Relaxed structures: Ag2Ga2Se3Te

In Ag2Ga2Se3Te, one Ga atom in 8 was replaced by Ge or Sn. All runs used one cell of 32 atoms, in which the atoms and the lattice relaxed.

Ag2Ga2Se3Te (C2), relaxed in r2SCAN:
{"group": "C2", "cell": {"a": 12.71, "b": 6.048, "c": 6.173, "beta": 117.69}, "sites": [["Ag", "4c", 0.1332, 0.0051, 0.8736], ["Ga", "4c", 0.128, 0.4813, 0.3871], ["Se", "2b", 0, 0.2647, 0.5], ["Se", "4c", 0.2494, 0.7366, 0.7138], ["Te", "2a", 0, 0.7194, 0]]}

Ag2Ga2Se3Te (C2), relaxed in PBEsol:
{"group": "C2", "cell": {"a": 12.745, "b": 5.964, "c": 6.061, "beta": 117.25}, "sites": [["Ag", "4c", 0.1327, 0.0046, 0.8728], ["Ga", "4c", 0.1279, 0.4812, 0.3874], ["Se", "2b", 0, 0.2583, 0.5], ["Se", "4c", 0.2495, 0.7374, 0.7214], ["Te", "2a", 0, 0.7255, 0]]}

Ge substituting for Ga in Ag2Ga2Se3Te (C2), 1 in 8, relaxed in r2SCAN:
32
Lattice="-2.8409 6.077 5.4854 -2.847 -6.0538 5.4565 12.8167 0.0069 -0.0517" pbc="T T T"
Ag 10.758 0.058 0.678
Se 2.383 1.439 1.579
Ge 6.972 -0.14 2.122
Se 4.883 -1.457 2.73
Se 11.381 1.665 2.695
Ga 9.474 -3.187 3.282
Ga 9.459 3.013 3.348
Ga 2.949 -0.129 3.364
Se 1.103 -1.609 3.927
Se 7.607 1.545 3.924
Ag 5.638 -2.997 4.743
Ag 5.618 3.069 4.719
Ag -0.828 0.041 4.754
Te 3.564 -4.713 5.39
Te 9.948 -1.699 5.383
Te 3.554 1.351 5.435
Te -2.804 4.437 5.514
Ag 7.912 0.05 6.106
Ag 1.506 -3.032 6.166
Ag 1.495 3.068 6.151
Se 6.045 4.404 6.948
Se 5.959 -1.555 6.983
Se -0.47 1.46 6.989
Ga -2.31 -3.117 7.565
Ga 4.105 -0.079 7.55
Ga -2.309 2.939 7.596
Se 2.141 -1.389 8.156
Se -4.226 1.581 8.218
Ga 0.178 -0.084 8.759
Se -1.654 -1.578 9.344
Se 4.74 1.461 9.336
Ag -3.553 0.047 10.27

Ge substituting for Ga in Ag2Ga2Se3Te (C2), 1 in 8, relaxed in PBEsol:
32
Lattice="-2.7985 5.9922 5.3829 -2.8019 -5.9698 5.3564 12.8395 0.0036 0.0635" pbc="T T T"
Ag 10.784 0.054 0.763
Se 2.421 1.42 1.534
Ge 7.005 -0.14 2.152
Se 4.929 -1.467 2.738
Se 11.426 1.594 2.761
Ga 9.523 -3.143 3.321
Ga 2.989 -0.128 3.34
Ga 9.505 2.96 3.38
Se 1.127 -1.586 3.923
Se 7.627 1.521 3.969
Ag 5.692 -2.958 4.725
Ag -0.776 0.036 4.682
Ag 5.659 3.025 4.701
Te 3.62 -4.61 5.351
Te 10.02 -1.641 5.4
Te 3.608 1.366 5.392
Te -2.771 4.405 5.41
Ag 1.566 -2.992 6.101
Ag 7.984 0.042 6.087
Ag 1.559 3.026 6.087
Se 6.054 -1.533 6.9
Se -0.384 1.444 6.851
Se 6.135 4.352 6.868
Ga -2.248 -3.077 7.444
Ga 4.18 -0.082 7.485
Ga -2.247 2.894 7.471
Se 2.217 -1.408 8.064
Se -4.165 1.519 8.058
Ga 0.256 -0.086 8.643
Se -1.597 -1.552 9.246
Se 4.812 1.445 9.289
Ag -3.487 0.042 10.085

Sn substituting for Ga in Ag2Ga2Se3Te (C2), 1 in 8, relaxed in r2SCAN:
32
Lattice="-2.844 6.0937 5.4863 -2.8656 -6.066 5.4443 12.9418 0.0238 -0.0129" pbc="T T T"
Ag 10.928 0.108 0.692
Se 2.415 1.459 1.615
Sn 7.049 -0.192 2.216
Se 11.498 1.722 2.722
Se 4.774 -1.563 2.765
Ga 9.614 -3.213 3.292
Ga 2.921 -0.146 3.393
Ga 9.601 3.099 3.404
Se 1.05 -1.593 3.945
Se 7.755 1.67 4.052
Ag -0.904 0.057 4.733
Ag 5.632 3.089 4.695
Ag 5.72 -3.012 4.801
Te 3.578 -4.692 5.345
Te 10.033 -1.701 5.398
Te 3.601 1.357 5.433
Te -2.742 4.493 5.526
Ag 1.498 3.027 6.12
Ag 1.52 -3.028 6.165
Ag 8.027 0.07 6.169
Se 6.277 4.363 6.917
Se 6.044 -1.521 7.002
Se -0.491 1.459 6.967
Ga -2.312 -3.111 7.551
Ga 4.17 -0.055 7.562
Ga -2.31 2.96 7.602
Se 2.184 -1.361 8.138
Se -4.197 1.566 8.242
Ga 0.2 -0.071 8.732
Se -1.622 -1.578 9.327
Se 4.826 1.498 9.337
Ag -3.474 0.064 10.304

Sn substituting for Ga in Ag2Ga2Se3Te (C2), 1 in 8, relaxed in PBEsol:
32
Lattice="-2.8035 6.0075 5.3883 -2.8164 -5.9813 5.3526 12.9528 0.0138 0.0993" pbc="T T T"
Ag 10.94 0.087 0.774
Se 2.453 1.44 1.572
Sn 7.071 -0.179 2.22
Se 4.828 -1.568 2.781
Se 11.528 1.639 2.781
Ga 9.652 -3.172 3.342
Ga 2.965 -0.14 3.373
Ga 9.632 3.029 3.436
Se 1.079 -1.57 3.938
Se 7.764 1.624 4.104
Ag -0.847 0.047 4.658
Ag 5.678 3.04 4.687
Ag 5.779 -2.973 4.782
Te 3.625 -4.571 5.292
Te 10.096 -1.649 5.425
Te 3.65 1.371 5.4
Te -2.712 4.451 5.426
Ag 1.573 -2.976 6.106
Ag 1.56 2.988 6.071
Ag 8.087 0.051 6.164
Se -0.409 1.436 6.83
Se 6.129 -1.512 6.93
Se 6.351 4.302 6.851
Ga -2.248 -3.073 7.442
Ga 4.238 -0.065 7.504
Ga -2.247 2.91 7.482
Se 2.256 -1.387 8.062
Se -4.137 1.506 8.096
Ga 0.273 -0.075 8.621
Se -1.565 -1.558 9.244
Se 4.893 1.47 9.303
Ag -3.414 0.055 10.13
